Computed properties of CdMnO2 (P3m1)

CdMnO2 was derived from CdZnO2 (P3m1; itself made from ZnO by substitution) by replacing Zn by Mn.

Structure relaxed by PBEsol in the program VASP. Relaxed separately: the machine-learned potential PET-OMat-S.

Computing times, on virtual CPUs of a shared server
Method | k-points | One run
PBEsol (VASP) | 12×12×2 | 4 min on 12 CPUs
PET-OMat-S | n/a | under 1 s on 1 CPU
One run is the wall time to compute the 12-atom cell from scratch, at fixed geometry with those k-points, plus any analysis of its bands, orbitals and charges, which differs between methods.

The density of states is a broadened average over interpolated bands, and can be 20% or more from the value at the Fermi level itself. PBEsol often misses the gap of magnetic compounds like this one. The formation energy's elemental references include antiferromagnetic fcc Mn. The spins were started parallel, and another order may lie lower.

The crystal is trigonal (P3m1). Its primitive cell in extended XYZ format, in Å:
12
Lattice="0 3.0262 1.7472 0 -3.0262 1.7472 16.5191 0 0" pbc="T T T"
O 11.546 0 0
O 13.905 -1.009 1.747
O 6.59 0 0
O 9.08 -1.009 1.747
O 0.496 0 0
O 3.532 -1.009 1.747
Mn 13.617 0 0
Mn 8.542 0 0
Mn 11.114 -1.009 1.747
Cd 16.241 -1.009 1.747
Cd 2.706 0 0
Cd 5.7 -1.009 1.747

Property | PBEsol | PET-OMat-S
Formation energy (eV/atom) | −1.112 | n/a
Spin moment per atom (μB) | 1.23 | n/a
Volume per atom (Å³) | 14.56 | 15.66
Bulk modulus (GPa) | n/a | 98
Density of states within 0.4 eV of E_F (states/eV per atom) | 0.17 | n/a

It has no band gap in PBEsol, and the states at the Fermi level are mainly Mn d and O p.

At 0 K, PET-OMat-S finds no imaginary vibration in a supercell of 48 atoms.